Crystal record: BaSrAu3Al4As (P-4m2)

BaSrAu3Al4As was built from Ba2Au3Sn4As (P-4m2) by replacing Sn by Al, then making a 2 + 2 superlattice of Ba and Sr (001) planes (on the ordered crystal's own axes).

How was it computed?
We optimised the atoms and lattice with plane-wave r2SCAN in our DFT code, keeping the symmetry. For comparison we relaxed it with the hybrid HSE06 (our DFT code), PBEsol (our DFT code) and the machine-learned potential PET-OMat-S.

Computing times, on virtual CPUs of a shared AMD EPYC server
Method | k-points | One run
r2SCAN (our DFT code) | 7×7×2 | 95 s on 2 CPUs
r2SCAN (VASP) | 7×7×2 | not given
PBEsol (our DFT code) | 7×7×2 | 91 s on 1 CPU
TM (VASP) | 7×7×2 | not given
HSE06 (our DFT code) | 7×7×2 | 80 s on 12 CPUs
PET-OMat-S | n/a | under 1 s on 1 CPU
One run is the wall time to compute the 20-atom cell from scratch, at fixed geometry with those k-points, plus any analysis of its bands, orbitals and charges, which differs between methods.

HSE06 tends to make a metal's bands too wide and its moments too large, so a GGA is often nearer to measurement. The density of states is a broadened average over interpolated bands, and can be 20% or more from the value at the Fermi level itself.

Where are the atoms?
data_BaSrAu3Al4As
_symmetry_space_group_name_H-M 'P-4m2'
_symmetry_Int_Tables_number 115
_cell_length_a 4.596
_cell_length_b 4.596
_cell_length_c 20.865
_cell_angle_alpha 90
_cell_angle_beta 90
_cell_angle_gamma 90
loop_
_atom_site_label
_atom_site_fract_x
_atom_site_fract_y
_atom_site_fract_z
As1 0.5 0.5 0.245
Al1 0.5 0.5 0
Al2 0.5 0.5 0.5
Al3 0 0 0
Al4 0 0 0.5
Al5 0 0.5 0.1828
Al6 0.5 0 0.3094
Sr1 0.5 0 0.1246
Ba1 0 0.5 0.3708
Au1 0 0 0.2445
Au2 0 0.5 0.0613
Au3 0.5 0 0.4365

What does the calculation predict?
Method | Formation energy (eV/atom) | Volume per atom (Å³) | Density of states within 0.4 eV of E_F (states/eV per atom)
r2SCAN | −0.663 | 22.03 | 0.45
HSE06 | −0.617 | 22.09 | 0.40
PBEsol | −0.628 | 21.50 | 0.48
PET-OMat-S | −0.607 | 22.42 | n/a

It has no band gap in r2SCAN. It has none in HSE06 either.

What is known of its stability?
At 0 K, PET-OMat-S finds it unstable, with imaginary vibration in a supercell of 80 atoms (down to 40i cm⁻¹).